Relaxed structures: Ba6Ni5O15

In Ba6Ni5O15, one Ni atom in 5 (site 2 of 3) was replaced by Ag, Pt or Au. All runs used one cell of 26 atoms, in which the atoms and the lattice relaxed.

Ag substituting for Ni (site 2 of 3) in Ba6Ni5O15 (R32), 1 in 5, spin-polarized, relaxed in r2SCAN (VASP):
{"group": "R3", "cell": {"a": 9.998, "c": 13.042}, "sites": [["Ag", "3a", 0, 0, 0.2086], ["Ba", "9b", 0.002, 0.3334, 0.5006], ["Ba", "9b", 0.0027, 0.6435, 0.9962], ["Ni", "3a", 0, 0, 0.4125], ["Ni", "3a", 0, 0, 0.5997], ["Ni", "3a", 0, 0, 0.7898], ["Ni", "3a", 0, 0, 0.9934], ["O", "9b", 0.0013, 0.8576, 0.5065], ["O", "9b", 0.0079, 0.1487, 0.6908], ["O", "9b", 0.0286, 0.863, 0.0973], ["O", "9b", 0.1493, 0.141, 0.877], ["O", "9b", 0.1612, 0.0089, 0.3303]]}

Ag substituting for Ni (site 2 of 3) in Ba6Ni5O15 (R32), 1 in 5, spin-polarized, relaxed in PBEsol (VASP):
{"group": "R3", "cell": {"a": 9.862, "c": 13.016}, "sites": [["Ag", "3a", 0, 0, 0.2105], ["Ba", "9b", 0.0015, 0.6444, 0.9947], ["Ba", "9b", 0.0017, 0.3334, 0.8315], ["Ni", "3a", 0, 0, 0.4123], ["Ni", "3a", 0, 0, 0.5994], ["Ni", "3a", 0, 0, 0.7899], ["Ni", "3a", 0, 0, 0.9944], ["O", "9b", 0.0009, 0.8557, 0.5057], ["O", "9b", 0.0074, 0.1498, 0.6907], ["O", "9b", 0.0105, 0.8505, 0.1016], ["O", "9b", 0.1497, 0.1424, 0.8776], ["O", "9b", 0.1627, 0.0083, 0.3294]]}

Pt substituting for Ni (site 2 of 3) in Ba6Ni5O15 (R32), 1 in 5, spin-polarized, relaxed in r2SCAN (VASP):
{"group": "R3", "cell": {"a": 9.95, "c": 13.018}, "sites": [["Ba", "9b", 0.0012, 0.3362, 0.4992], ["Ba", "9b", 0.0184, 0.6842, 0.3319], ["Ni", "3a", 0, 0, 0.4123], ["Ni", "3a", 0, 0, 0.5978], ["Ni", "3a", 0, 0, 0.788], ["Ni", "3a", 0, 0, 0.9878], ["O", "9b", 0.0008, 0.8567, 0.504], ["O", "9b", 0.0068, 0.1493, 0.6878], ["O", "9b", 0.0122, 0.8532, 0.1153], ["O", "9b", 0.1524, 0.142, 0.874], ["O", "9b", 0.1549, 0.0079, 0.3219], ["Pt", "3a", 0, 0, 0.2117]]}

Pt substituting for Ni (site 2 of 3) in Ba6Ni5O15 (R32), 1 in 5, spin-polarized, relaxed in PBEsol (VASP):
{"group": "R3", "cell": {"a": 9.827, "c": 12.999}, "sites": [["Ba", "9b", 0.0008, 0.331, 0.8326], ["Ba", "9b", 0.0177, 0.6834, 0.3315], ["Ni", "3a", 0, 0, 0.4123], ["Ni", "3a", 0, 0, 0.5979], ["Ni", "3a", 0, 0, 0.7879], ["Ni", "3a", 0, 0, 0.9894], ["O", "9b", 0.0006, 0.8545, 0.504], ["O", "9b", 0.0062, 0.1506, 0.6886], ["O", "9b", 0.0092, 0.8521, 0.1142], ["O", "9b", 0.1516, 0.1437, 0.8755], ["O", "9b", 0.1558, 0.0073, 0.3205], ["Pt", "3a", 0, 0, 0.2117]]}

Au substituting for Ni (site 2 of 3) in Ba6Ni5O15 (R32), 1 in 5, spin-polarized, relaxed in r2SCAN (VASP):
{"group": "R3", "cell": {"a": 9.987, "c": 13.058}, "sites": [["Au", "3a", 0, 0, 0.2104], ["Ba", "9b", 0.0008, 0.3418, 0.1669], ["Ba", "9b", 0.0197, 0.6853, 0.3327], ["Ni", "3a", 0, 0, 0.4118], ["Ni", "3a", 0, 0, 0.5981], ["Ni", "3a", 0, 0, 0.788], ["Ni", "3a", 0, 0, 0.9849], ["O", "9b", 0.0067, 0.1489, 0.6894], ["O", "9b", 0.0135, 0.8535, 0.1157], ["O", "9b", 0.147, 0.1463, 0.5076], ["O", "9b", 0.1512, 0.1427, 0.875], ["O", "9b", 0.1588, 0.0085, 0.315]]}

Au substituting for Ni (site 2 of 3) in Ba6Ni5O15 (R32), 1 in 5, spin-polarized, relaxed in PBEsol (VASP):
{"group": "R3", "cell": {"a": 9.857, "c": 13.027}, "sites": [["Au", "3a", 0, 0, 0.2108], ["Ba", "9b", 0.0084, 0.3337, 0.5005], ["Ba", "9b", 0.019, 0.684, 0.3323], ["Ni", "3a", 0, 0, 0.412], ["Ni", "3a", 0, 0, 0.5976], ["Ni", "3a", 0, 0, 0.7876], ["Ni", "3a", 0, 0, 0.9862], ["O", "9b", 0.006, 0.1505, 0.6896], ["O", "9b", 0.0111, 0.8519, 0.1151], ["O", "9b", 0.1488, 0.1482, 0.5062], ["O", "9b", 0.1506, 0.1442, 0.8761], ["O", "9b", 0.1589, 0.0074, 0.3155]]}
